Relaxed structures: HfSe2

The amount of P in strained HfSe2 was varied, by putting it in place of one Se atom in cells of 27, 12 and 6 atoms. In each cell the atoms and the lattice normal to the strained plane relaxed.

HfSe2 (P-3m1), under -3% of biaxial strain in the (0001) plane, relaxed in PBE+D3(BJ) (GPAW):
{"group": "P-3m1", "cell": {"a": 3.604, "c": 6.135}, "sites": [["Hf", "1a", 0, 0, 0], ["Se", "2d", "1/3", "2/3", 0.267]]}

HfSe2 (P-3m1), under -3% of biaxial strain in the (0001) plane, relaxed in LDA (ABINIT):
{"group": "P-3m1", "cell": {"a": 3.604, "c": 6.018}, "sites": [["Hf", "1a", 0, 0, 0], ["Se", "2d", "1/3", "2/3", 0.2637]]}

P substituting for Se in HfSe2 (P-3m1), under -3% of biaxial strain in the (0001) plane, 5.56% P, relaxed in PBE+D3(BJ) (GPAW):
{"group": "R3m", "cell": {"a": 10.813, "c": 18.274}, "sites": [["Hf", "9b", 0.1082, 0.2163, 0.5577], ["Hf", "9b", 0.1104, 0.5552, 0.8892], ["Hf", "9b", 0.1109, 0.2218, 0.8882], ["P", "3a", 0, 0, 0.6404], ["Se", "3a", 0, 0, 0.312], ["Se", "3a", 0, 0, 0.9782], ["Se", "9b", 0.2214, 0.4427, 0.1323], ["Se", "9b", 0.2218, 0.4435, 0.4657], ["Se", "9b", 0.2219, 0.111, 0.1327], ["Se", "18c", 0.0006, 0.3334, 0.9787]]}

P substituting for Se in HfSe2 (P-3m1), under -3% of biaxial strain in the (0001) plane, 5.56% P, relaxed in LDA (SIESTA):
{"group": "R3m", "cell": {"a": 10.813, "c": 17.707}, "sites": [["Hf", "9b", 0.1078, 0.2155, 0.5581], ["Hf", "9b", 0.1105, 0.5552, 0.8891], ["Hf", "9b", 0.1109, 0.2218, 0.8881], ["P", "3a", 0, 0, 0.6409], ["Se", "3a", 0, 0, 0.3123], ["Se", "3a", 0, 0, 0.9785], ["Se", "9b", 0.2215, 0.443, 0.4655], ["Se", "9b", 0.2216, 0.4432, 0.132], ["Se", "9b", 0.2219, 0.111, 0.132], ["Se", "18c", 0.001, 0.3338, 0.979]]}

P substituting for Se in HfSe2 (P-3m1), under -3% of biaxial strain in the (0001) plane, 12.5% P, relaxed in PBE+D3(BJ) (GPAW):
12
Lattice="-1.7927 3.1268 -6.022 1.8116 -3.1159 -6.022 -3.6043 -6.2428 0.0112" pbc="T T T"
Se -3.588 -4.152 -7.658
Se 0.002 -4.157 -7.659
Se -1.797 -1.041 -7.659
P -1.784 -7.273 -7.561
Hf -1.793 -9.319 -6.045
Hf -3.561 -6.257 -6.045
Hf -0.026 -6.258 -6.029
Hf -1.794 -3.116 -6.021
Se -1.804 -5.182 -4.362
Se -3.588 -2.093 -4.362
Se 0.001 -2.08 -4.382
Se -1.781 1.052 -4.402

P substituting for Se in HfSe2 (P-3m1), under -3% of biaxial strain in the (0001) plane, 12.5% P, relaxed in LDA (SIESTA):
12
Lattice="-1.787 3.1301 -5.8494 1.8173 -3.1126 -5.8494 -3.6043 -6.2428 0.018" pbc="T T T"
Se -3.585 -4.151 -7.435
Se 0.005 -4.156 -7.44
Se -1.794 -1.039 -7.44
P -1.782 -7.272 -7.337
Hf -1.785 -9.31 -5.866
Hf -3.549 -6.256 -5.866
Hf -0.023 -6.256 -5.852
Hf -1.786 -3.112 -5.849
Se 0.008 -2.076 -4.252
Se -1.774 1.057 -4.274
Se -1.798 -5.176 -4.228
Se -3.58 -2.091 -4.228

P substituting for Se in HfSe2 (P-3m1), under -3% of biaxial strain in the (0001) plane, 25% P, relaxed in PBE+D3(BJ) (GPAW):
6
Lattice="1.8021 -3.1214 0 1.8021 3.1214 0 0 0 11.8375" pbc="T T T"
Hf 0 0 0.061
Se 1.802 1.04 1.707
P 1.802 -1.04 4.275
Hf 0 0 5.81
Se 1.802 1.04 7.486
Se 1.802 -1.04 10.256

P substituting for Se in HfSe2 (P-3m1), under -3% of biaxial strain in the (0001) plane, 25% P, relaxed in LDA (ABINIT):
6
Lattice="1.8021 -3.1214 0 1.8021 3.1214 0 0 0 11.6056" pbc="T T T"
Hf 0 0 0.052
Se 1.802 1.04 1.647
P 1.802 -1.04 4.217
Hf 0 0 5.706
Se 1.802 1.04 7.325
Se 1.802 -1.04 10.066
